Monoclinic Pb2Hg2SSe3 from first principles

This crystal was derived from Pb2Zn2SSe3 (Cm; itself made from PbSe by substitution) by replacing Zn by Hg.

How was it computed?
The geometry is from PBEsol (GPAW, 550 eV cutoff) under symmetry constraints. Single-point runs followed with G0W0@r2SCAN (VASP).

Computing times, on virtual CPUs of a shared Intel Xeon server
Method | k-points | One run
PBEsol (GPAW) | 7×7×4 | 4.1 min on 4 CPUs
r2SCAN (GPAW) | 7×7×4 | 9.4 min on 8 CPUs
SCAN+rVV10 (VASP) | 7×7×4 | not given
B3PW91 (VASP) | 4×4×2 | not given
G0W0@r2SCAN (VASP) | 4×4×2 | not given
One run is the wall time to compute the 8-atom cell from scratch, at fixed geometry with those k-points, plus any analysis of its bands, orbitals and charges, which differs between methods.

A machine-learned potential finds that this structure, once disturbed, distorts and gains at least 18 meV per atom. The G0W0@r2SCAN k-mesh misses a band edge, which was reached by a step of 0.48 eV along the PBEsol bands. Spin-orbit coupling is left out of the properties listed below, though the crystal holds Hg and Pb. The formation energy's elemental references include the S8 molecule.

What does the calculation predict?
Band gap (eV): PBEsol gives 0.12, G0W0@r2SCAN gives 0.63
Formation energy (eV/atom): PBEsol gives −0.319
Volume per atom (Å³): PBEsol gives 25.51

The machine-learned potential MACE-MPA-0 disagrees on the volume per atom, giving 29.43 Å³. r2SCAN in the program GPAW disagrees on the band gap, giving 0.90 eV. r2SCAN in the program VASP has no result, as its relaxation didn't settle in 14 steps. The hybrid HSE06 in the program VASP has no result, as it relaxes the parent to another structure.

What is known of its stability?
At 0 K, the machine-learned potential MACE-MPA-0 finds it unstable, with imaginary vibration at the zone centre (down to 30i cm⁻¹).

Where are the atoms?
The crystal is monoclinic, Cm (No. 8), with a = 14.097 Å, b = 4.191 Å, c = 7.038 Å, β = 101.0°. Its sites are S 2a (0.3646, 0, 0.131); Hg 2a (0.0014, 0, 0.999), 2a (0.4992, 0, 0.492); Se 2a (0.6292, 0, 0.870), 2a (0.8994, 0, 0.650), 2a (0.0976, 0, 0.351); Pb 2a (0.2546, 0, 0.762), 2a (0.7540, 0, 0.245).